Relaxed structures: HfN

One point defect at a time was put into HfN: N vacancy; Hf vacancy; N interstitial. The perfect cell has 32 atoms. Its lattice was held, and the atoms relaxed.

A neutral N vacancy in HfN (Fm-3m), 32-atom cell, relaxed in PBE (Quantum ESPRESSO):
{"group": "Im-3m", "cell": {"a": 9.084}, "sites": [["Hf", "8c", 0.25, 0.25, 0.25], ["Hf", "12d", 0, 0.25, 0.5], ["Hf", "12e", 0, 0, 0.2487], ["N", "6b", 0, 0, 0.5], ["N", "24h", 0, 0.2523, 0.2523]]}

A neutral Hf vacancy in HfN (Fm-3m), 32-atom cell, relaxed in PBE (Quantum ESPRESSO):
{"group": "Im-3m", "cell": {"a": 9.084}, "sites": [["Hf", "6b", 0, 0, 0.5], ["Hf", "24h", 0, 0.246, 0.246], ["N", "8c", 0.25, 0.25, 0.25], ["N", "12d", 0, 0.25, 0.5], ["N", "12e", 0, 0, 0.2562]]}

A neutral N interstitial in HfN (Fm-3m), 32-atom cell, relaxed in PBE (Quantum ESPRESSO):
{"group": "I-43m", "cell": {"a": 9.084}, "sites": [["Hf", "8c", 0.1264, 0.1264, 0.1264], ["Hf", "24g", 0.121, 0.3748, 0.3748], ["N", "2a", 0, 0, 0], ["N", "8c", 0.146, 0.146, 0.854], ["N", "24g", 0.1243, 0.1243, 0.3708]]}
